Relaxed structures: InGaAsSb

The amount of Te in InGaAsSb was varied, by putting it in place of one As atom (next to 1 Ga and 3 In) in cells of 32 and 16 atoms. In each cell the atoms and the lattice relaxed.

InGaAsSb (R3m), relaxed in PBE (VASP):
{"group": "R3m", "cell": {"a": 4.386, "c": 43.145}, "sites": [["As", "3a", 0, 0, 0.2544], ["As", "3a", 0, 0, 0.7455], ["Ga", "3a", 0, 0, 0.6877], ["Ga", "3a", 0, 0, 0.9377], ["In", "3a", 0, 0, 0.1925], ["In", "3a", 0, 0, 0.4329], ["Sb", "3a", 0, 0, 0.0003], ["Sb", "3a", 0, 0, 0.4991]]}

Te substituting for As (next to 1 Ga and 3 In) in InGaAsSb (R3m), 12.5% Te, relaxed in PBE (VASP):
{"group": "R3m", "cell": {"a": 8.859, "c": 43.312}, "sites": [["As", "3a", 0, 0, 0.2547], ["As", "9b", 0.1667, 0.3334, 0.588], ["As", "9b", 0.1684, 0.3368, 0.0785], ["Ga", "3a", 0, 0, 0.6819], ["Ga", "3a", 0, 0, 0.9364], ["Ga", "9b", 0.0007, 0.5003, 0.9365], ["Ga", "9b", 0.0029, 0.5014, 0.6871], ["In", "3a", 0, 0, 0.1933], ["In", "3a", 0, 0, 0.4341], ["In", "9b", 0.002, 0.501, 0.193], ["In", "9b", 0.1792, 0.3584, 0.7685], ["Sb", "3a", 0, 0, 0.4998], ["Sb", "3a", 0, 0, 0.9995], ["Sb", "9b", 0, 0.5, 0.5006], ["Sb", "9b", 0.0052, 0.5026, 0.9994], ["Te", "3a", 0, 0, 0.7456]]}

Te substituting for As (next to 1 Ga and 3 In) in InGaAsSb (R3m), 25% Te, relaxed in PBE (VASP):
16
Lattice="-4.4366 0 0 2.2183 -3.8422 0 0 2.5615 29.4924" pbc="T T T"
Ga 0 0 2.559
As 0 -2.561 3.256
In 0 -2.561 5.921
Sb -2.218 -1.281 7.072
In -2.218 -1.281 9.973
Te 0 0 11.424
Ga 0 0 14.246
Sb -2.218 1.281 15.064
Ga -2.218 1.281 17.825
As -2.218 -1.281 18.446
In -2.218 -1.281 21.132
Sb 0 0 22.242
In 0 0 25.105
As -2.218 1.281 25.974
Ga -2.218 1.281 28.47
Sb -2.218 -1.281 29.35
